Trigonal As8Te9 from first principles

The starting structure is that of Bi8Te9 (R-3m), with Bi replaced by As.

The geometry is from PBE+D3(BJ) (VASP, 370 eV cutoff) under symmetry constraints.

Computing times, on virtual CPUs of a shared server
Method | k-points | One run
PBE+D3(BJ) (VASP) | 9×9×9 | 2.4 min on 12 CPUs
One run is the wall time to compute the 17-atom cell from scratch, at fixed geometry with those k-points, plus any analysis of its bands, orbitals and charges, which differs between methods.

The density of states is a broadened average over interpolated bands, and can be 20% or more from the value at the Fermi level itself. A review of the runs doubts the density of states, as the average over energy may be centred away from the program's own Fermi level.

data_As8Te9
_symmetry_space_group_name_H-M 'R-3m'
_symmetry_Int_Tables_number 166
_cell_length_a 4.027
_cell_length_b 4.027
_cell_length_c 94.848
_cell_angle_alpha 90
_cell_angle_beta 90
_cell_angle_gamma 120
loop_
_atom_site_label
_atom_site_fract_x
_atom_site_fract_y
_atom_site_fract_z
As1 0 0 0.1732
As2 0 0 0.1202
As3 0 0 0.3526
As4 0 0 0.4147
Te1 0 0 0.297
Te2 0 0 0.4704
Te3 0 0 0.0644
Te4 0 0 0.2326
Te5 0 0 0

Property | PBE+D3(BJ)
Formation energy (eV/atom) | −0.003
Volume per atom (Å³) | 26.11
Density of states within 0.4 eV of E_F (states/eV per atom) | 0.19

It has no band gap in PBE+D3(BJ), and the states at the Fermi level are mainly As p and Te p.